Li3AuMn2O4 (Fddd)

The starting structure is that of Li5AuO4 (Fddd), with the Li on one of its sites replaced by Mn.

VASP relaxed the atoms and the lattice in PBE+U, with PBE PAW potentials (Li_sv, O, Mn_pv, Au), a 520 eV cutoff, Gaussian smearing of 0.05 eV, U = 3.9 eV on Mn d and 5×5×5 k-points along the computed cell's own vectors. r2SCAN was run once at that geometry, with no U, from the same starting spins. The spins are collinear and spin–orbit coupling is left out, so no moment has an orbital part. An atom's moment is the part within a sphere round it, so the atoms' moments needn't add up to the cell's. In a test, such moments on V to Ni lay typically 0.2 to 0.4 μB from measured ordered moments. In a test, a search of spin orders like the one below ended with antiparallel spins for three in four known antiferromagnets, and with parallel ones for seven in eight ferromagnets.

Computing times, on virtual CPUs of a shared Intel Xeon server
Method | k-points | Work | Runs | Total CPU time
PBE+U (VASP) | 5×5×5 | 1 cell of 20 atoms, relaxed | 10 | 2.2 h
r2SCAN (VASP) | 5×5×5 | 1 cell of 20 atoms, fixed geometry | 1 | 41 min
A total includes any relaxation, mostly from another method's geometry, and further runs for band edges, spin states, other properties or references, whose cells and meshes can differ.

A machine-learned potential finds that the relaxed structure, once disturbed, distorts and gains about 130 meV per atom or more. The PBE+U formation energy is against the pure elements, each relaxed by the same method but with no U on Mn. It includes the fitted corrections of Wang et al. (2021) that the Materials Project uses: −0.687 eV for each O and −1.668 eV for each Mn. In a test on known compounds, such values lay typically 0.05 eV per atom from measured enthalpies, and over 0.18 in one case of ten. It doesn't show whether the crystal is stable against other compounds.

The crystal is orthorhombic (Fddd). Its 20-atom cell in POSCAR format:
Li3AuMn2O4
1.0
3.3525 3.8145 0
-3.3525 3.8145 0
3.3525 0 9.6322
Li O Mn Au
6 8 4 2
Direct
0.25 0.25 0.5
0.3544 0.6456 0.2911
0.6456 0.3544 0.7089
0.6044 0.8956 0.7911
0.8956 0.6044 0.2089
0 0 0
0.8501 0.1328 0.8396
0.1328 0.8501 0.1604
0.1172 0.3999 0.3396
0.3999 0.1172 0.6604
0.9397 0.5432 0.6604
0.5432 0.9397 0.3396
0.3103 0.7068 0.8396
0.7068 0.3103 0.1604
0.0906 0.4094 0.8187
0.4094 0.0906 0.1813
0.1594 0.8406 0.6813
0.8406 0.1594 0.3187
0.5 0.5 0
0.75 0.75 0.5

Spin moments in μB, in the same order of atoms:
PBE+U: 0.00 0.00 0.00 0.00 0.00 0.00 −0.02 0.02 −0.02 0.02 0.02 −0.02 −0.02 0.02 4.36 −4.36 −4.36 4.36 0.00 0.00
r2SCAN: 0.00 0.00 0.00 0.00 0.00 0.00 −0.02 0.02 −0.02 0.02 0.02 −0.02 −0.02 0.02 4.15 −4.15 −4.15 4.15 0.00 0.00

Net spin moment of the 20-atom cell: PBE+U gives 0.00 μB, r2SCAN gives 0.00 μB
Formation energy: PBE+U gives −1.592 eV/atom
Volume: PBE+U gives 12.32 Å³ per atom

In PBE+U the state given has antiparallel spins that cancel, and a gap at the computed k-points. Its spins started with sizes of 5 μB on Mn. The crystal was first relaxed from a start with parallel spins, and two other patterns of signs were then tried at that geometry. The lower lay 129 meV per atom of Mn below the first state, so it was relaxed in its turn and is the one given. The first had parallel spins, with a net moment of 19.70 μB for this cell. An order that wasn't tried may lie lower. The relaxation kept the symmetry of the atoms and their starting spins. Any distortions of under 0.02 Å were then averaged out.